Relaxed structures: ZrSi

In ZrSi, one Si atom in 12 was replaced by Zn, In or Pb. All runs used one cell of 24 atoms, in which the atoms and the lattice relaxed.

Zn substituting for Si in ZrSi (Cmcm), 1 in 12, relaxed in r2SCAN (our DFT code):
{"group": "Imm2", "cell": {"a": 7.532, "b": 11.31, "c": 9.989}, "sites": [["Si", "2b", 0, 0.5, 0.5475], ["Si", "4c", 0.2478, 0, 0.2011], ["Si", "4d", 0, 0.1657, 0.5474], ["Si", "4d", 0, 0.3313, 0.0475], ["Si", "8e", 0.2498, 0.1664, 0.7026], ["Zn", "2a", 0, 0, 0.0471], ["Zr", "2a", 0, 0, 0.7673], ["Zr", "2b", 0, 0.5, 0.2709], ["Zr", "4c", 0.2485, 0.5, 0.9804], ["Zr", "4d", 0, 0.1684, 0.2733], ["Zr", "4d", 0, 0.3333, 0.7702], ["Zr", "8e", 0.2472, 0.3314, 0.4793]]}

Zn substituting for Si in ZrSi (Cmcm), 1 in 12, relaxed in PBEsol (GPAW):
{"group": "Imm2", "cell": {"a": 7.492, "b": 11.197, "c": 9.917}, "sites": [["Si", "2b", 0, 0.5, 0.5466], ["Si", "4c", 0.2476, 0, 0.2019], ["Si", "4d", 0, 0.1655, 0.5467], ["Si", "4d", 0, 0.3312, 0.0465], ["Si", "8e", 0.2498, 0.1664, 0.7036], ["Zn", "2a", 0, 0, 0.0463], ["Zr", "2a", 0, 0, 0.7677], ["Zr", "2b", 0, 0.5, 0.2709], ["Zr", "4c", 0.2484, 0.5, 0.9802], ["Zr", "4d", 0, 0.1683, 0.2732], ["Zr", "4d", 0, 0.3334, 0.7702], ["Zr", "8e", 0.2472, 0.3316, 0.4792]]}

Zn substituting for Si in ZrSi (Cmcm), 1 in 12, relaxed in r2SCAN+SOC (our DFT code):
{"group": "Imm2", "cell": {"a": 7.533, "b": 11.303, "c": 9.99}, "sites": [["Si", "2b", 0, 0.5, 0.5476], ["Si", "4c", 0.2479, 0, 0.201], ["Si", "4d", 0, 0.1657, 0.5476], ["Si", "4d", 0, 0.3313, 0.0476], ["Si", "8e", 0.2498, 0.1664, 0.7025], ["Zn", "2a", 0, 0, 0.0472], ["Zr", "2a", 0, 0, 0.7674], ["Zr", "2b", 0, 0.5, 0.271], ["Zr", "4c", 0.2485, 0.5, 0.9803], ["Zr", "4d", 0, 0.1684, 0.2734], ["Zr", "4d", 0, 0.3333, 0.7702], ["Zr", "8e", 0.2473, 0.3314, 0.4791]]}

Zn substituting for Si in ZrSi (Cmcm), 1 in 12, relaxed in HSE06 (our DFT code):
{"group": "Imm2", "cell": {"a": 7.513, "b": 11.265, "c": 9.965}, "sites": [["Si", "2b", 0, 0.5, 0.5472], ["Si", "4c", 0.2482, 0, 0.2018], ["Si", "4d", 0, 0.1655, 0.5469], ["Si", "4d", 0, 0.331, 0.047], ["Si", "8e", 0.2498, 0.1665, 0.703], ["Zn", "2a", 0, 0, 0.0464], ["Zr", "2a", 0, 0, 0.7669], ["Zr", "2b", 0, 0.5, 0.2712], ["Zr", "4c", 0.2483, 0.5, 0.9803], ["Zr", "4d", 0, 0.1683, 0.2737], ["Zr", "4d", 0, 0.3332, 0.7705], ["Zr", "8e", 0.2467, 0.3311, 0.479]]}

Zn substituting for Si in ZrSi (Cmcm), 1 in 12, relaxed in HISS (our DFT code):
{"group": "Imm2", "cell": {"a": 7.489, "b": 11.248, "c": 9.944}, "sites": [["Si", "2b", 0, 0.5, 0.5476], ["Si", "4c", 0.2483, 0, 0.2014], ["Si", "4d", 0, 0.1656, 0.5472], ["Si", "4d", 0, 0.3311, 0.0474], ["Si", "8e", 0.2498, 0.1665, 0.7026], ["Zn", "2a", 0, 0, 0.0473], ["Zr", "2a", 0, 0, 0.7669], ["Zr", "2b", 0, 0.5, 0.2713], ["Zr", "4c", 0.2484, 0.5, 0.9801], ["Zr", "4d", 0, 0.1684, 0.2738], ["Zr", "4d", 0, 0.3331, 0.7705], ["Zr", "8e", 0.2469, 0.3312, 0.4789]]}

In substituting for Si in ZrSi (Cmcm), 1 in 12, relaxed in r2SCAN (our DFT code):
{"group": "Imm2", "cell": {"a": 7.591, "b": 11.376, "c": 10.044}, "sites": [["In", "2a", 0, 0, 0.0403], ["Si", "2b", 0, 0.5, 0.5475], ["Si", "4c", 0.2434, 0.5, 0.7087], ["Si", "4d", 0, 0.1633, 0.5474], ["Si", "4d", 0, 0.3312, 0.0471], ["Si", "8e", 0.2493, 0.3335, 0.2027], ["Zr", "2a", 0, 0, 0.7592], ["Zr", "2b", 0, 0.5, 0.2705], ["Zr", "4c", 0.2476, 0.5, 0.9818], ["Zr", "4d", 0, 0.1686, 0.2744], ["Zr", "4d", 0, 0.3312, 0.7705], ["Zr", "8e", 0.2406, 0.3271, 0.4781]]}

In substituting for Si in ZrSi (Cmcm), 1 in 12, relaxed in PBEsol (GPAW):
{"group": "Imm2", "cell": {"a": 7.551, "b": 11.252, "c": 9.97}, "sites": [["In", "2a", 0, 0, 0.0401], ["Si", "2b", 0, 0.5, 0.5466], ["Si", "4c", 0.2438, 0.5, 0.7091], ["Si", "4d", 0, 0.163, 0.5466], ["Si", "4d", 0, 0.331, 0.0461], ["Si", "8e", 0.2492, 0.3334, 0.2036], ["Zr", "2a", 0, 0, 0.7597], ["Zr", "2b", 0, 0.5, 0.2705], ["Zr", "4c", 0.2473, 0.5, 0.9817], ["Zr", "4d", 0, 0.1683, 0.2743], ["Zr", "4d", 0, 0.3313, 0.7704], ["Zr", "8e", 0.2406, 0.3275, 0.478]]}

In substituting for Si in ZrSi (Cmcm), 1 in 12, relaxed in r2SCAN+SOC (our DFT code):
{"group": "Imm2", "cell": {"a": 7.589, "b": 11.375, "c": 10.044}, "sites": [["In", "2a", 0, 0, 0.0405], ["Si", "2b", 0, 0.5, 0.5475], ["Si", "4c", 0.2434, 0.5, 0.7086], ["Si", "4d", 0, 0.1633, 0.5475], ["Si", "4d", 0, 0.3312, 0.0471], ["Si", "8e", 0.2493, 0.3334, 0.2026], ["Zr", "2a", 0, 0, 0.7594], ["Zr", "2b", 0, 0.5, 0.2705], ["Zr", "4c", 0.2475, 0.5, 0.9817], ["Zr", "4d", 0, 0.1686, 0.2745], ["Zr", "4d", 0, 0.3312, 0.7706], ["Zr", "8e", 0.2407, 0.3271, 0.478]]}

In substituting for Si in ZrSi (Cmcm), 1 in 12, relaxed in HSE06 (our DFT code):
{"group": "Imm2", "cell": {"a": 7.565, "b": 11.331, "c": 10.016}, "sites": [["In", "2a", 0, 0, 0.0407], ["Si", "2b", 0, 0.5, 0.5471], ["Si", "4c", 0.2435, 0.5, 0.7091], ["Si", "4d", 0, 0.1632, 0.5468], ["Si", "4d", 0, 0.331, 0.0465], ["Si", "8e", 0.2493, 0.3334, 0.2031], ["Zr", "2a", 0, 0, 0.7596], ["Zr", "2b", 0, 0.5, 0.2707], ["Zr", "4c", 0.2475, 0.5, 0.9815], ["Zr", "4d", 0, 0.1685, 0.2748], ["Zr", "4d", 0, 0.3312, 0.7707], ["Zr", "8e", 0.2407, 0.3272, 0.4777]]}

In substituting for Si in ZrSi (Cmcm), 1 in 12, relaxed in HISS (our DFT code):
{"group": "Imm2", "cell": {"a": 7.541, "b": 11.318, "c": 9.992}, "sites": [["In", "2b", 0, 0.5, 0.2087], ["Si", "2a", 0, 0, 0.7025], ["Si", "4c", 0.2435, 0, 0.5414], ["Si", "4d", 0, 0.1689, 0.203], ["Si", "4d", 0, 0.3367, 0.7029], ["Si", "8e", 0.2493, 0.1666, 0.0474], ["Zr", "2a", 0, 0, 0.9792], ["Zr", "2b", 0, 0.5, 0.4902], ["Zr", "4c", 0.2476, 0, 0.2686], ["Zr", "4d", 0, 0.1688, 0.4792], ["Zr", "4d", 0, 0.3315, 0.9752], ["Zr", "8e", 0.2409, 0.1727, 0.7723]]}

Pb substituting for Si in ZrSi (Cmcm), 1 in 12, relaxed in r2SCAN (our DFT code):
{"group": "Imm2", "cell": {"a": 7.607, "b": 11.416, "c": 10.049}, "sites": [["Pb", "2a", 0, 0, 0.0366], ["Si", "2b", 0, 0.5, 0.5476], ["Si", "4c", 0.2391, 0.5, 0.7126], ["Si", "4d", 0, 0.1626, 0.5473], ["Si", "4d", 0, 0.3324, 0.0469], ["Si", "8e", 0.2488, 0.3334, 0.2029], ["Zr", "2a", 0, 0, 0.7561], ["Zr", "2b", 0, 0.5, 0.2705], ["Zr", "4c", 0.248, 0.5, 0.9821], ["Zr", "4d", 0, 0.1682, 0.2739], ["Zr", "4d", 0, 0.3305, 0.7705], ["Zr", "8e", 0.2391, 0.3255, 0.4777]]}

Pb substituting for Si in ZrSi (Cmcm), 1 in 12, relaxed in PBEsol (GPAW):
{"group": "Imm2", "cell": {"a": 7.572, "b": 11.284, "c": 9.978}, "sites": [["Pb", "2b", 0, 0.5, 0.2133], ["Si", "2a", 0, 0, 0.7032], ["Si", "4c", 0.2394, 0, 0.5371], ["Si", "4d", 0, 0.1679, 0.204], ["Si", "4d", 0, 0.3376, 0.7033], ["Si", "8e", 0.2486, 0.1667, 0.0463], ["Zr", "2a", 0, 0, 0.9794], ["Zr", "2b", 0, 0.5, 0.4933], ["Zr", "4c", 0.2477, 0, 0.268], ["Zr", "4d", 0, 0.1695, 0.4795], ["Zr", "4d", 0, 0.3322, 0.9761], ["Zr", "8e", 0.2389, 0.174, 0.7724]]}

Pb substituting for Si in ZrSi (Cmcm), 1 in 12, relaxed in r2SCAN+SOC (our DFT code):
{"group": "Imm2", "cell": {"a": 7.604, "b": 11.413, "c": 10.047}, "sites": [["Pb", "2b", 0, 0.5, 0.2134], ["Si", "2a", 0, 0, 0.7025], ["Si", "4c", 0.239, 0, 0.5374], ["Si", "4d", 0, 0.1676, 0.2031], ["Si", "4d", 0, 0.3374, 0.7027], ["Si", "8e", 0.2487, 0.1666, 0.047], ["Zr", "2a", 0, 0, 0.9794], ["Zr", "2b", 0, 0.5, 0.4937], ["Zr", "4c", 0.248, 0, 0.268], ["Zr", "4d", 0, 0.1695, 0.4795], ["Zr", "4d", 0, 0.3319, 0.9762], ["Zr", "8e", 0.2392, 0.1743, 0.7723]]}

Pb substituting for Si in ZrSi (Cmcm), 1 in 12, relaxed in HSE06 (our DFT code):
{"group": "Imm2", "cell": {"a": 7.579, "b": 11.37, "c": 10.019}, "sites": [["Pb", "2b", 0, 0.5, 0.2128], ["Si", "2a", 0, 0, 0.703], ["Si", "4c", 0.2393, 0, 0.5371], ["Si", "4d", 0, 0.1677, 0.2038], ["Si", "4d", 0, 0.3374, 0.7033], ["Si", "8e", 0.2487, 0.1666, 0.0466], ["Zr", "2a", 0, 0, 0.9793], ["Zr", "2b", 0, 0.5, 0.4933], ["Zr", "4c", 0.248, 0, 0.2682], ["Zr", "4d", 0, 0.1694, 0.4792], ["Zr", "4d", 0, 0.3319, 0.9758], ["Zr", "8e", 0.2393, 0.1742, 0.7727]]}

Pb substituting for Si in ZrSi (Cmcm), 1 in 12, relaxed in HISS (our DFT code):
{"group": "Imm2", "cell": {"a": 7.553, "b": 11.359, "c": 9.995}, "sites": [["Pb", "2a", 0, 0, 0.0379], ["Si", "2b", 0, 0.5, 0.5472], ["Si", "4c", 0.2393, 0.5, 0.7125], ["Si", "4d", 0, 0.1627, 0.5471], ["Si", "4d", 0, 0.3324, 0.0466], ["Si", "8e", 0.2488, 0.3334, 0.2031], ["Zr", "2a", 0, 0, 0.7571], ["Zr", "2b", 0, 0.5, 0.2708], ["Zr", "4c", 0.2481, 0.5, 0.9816], ["Zr", "4d", 0, 0.1681, 0.2743], ["Zr", "4d", 0, 0.3306, 0.7708], ["Zr", "8e", 0.2395, 0.3258, 0.4772]]}
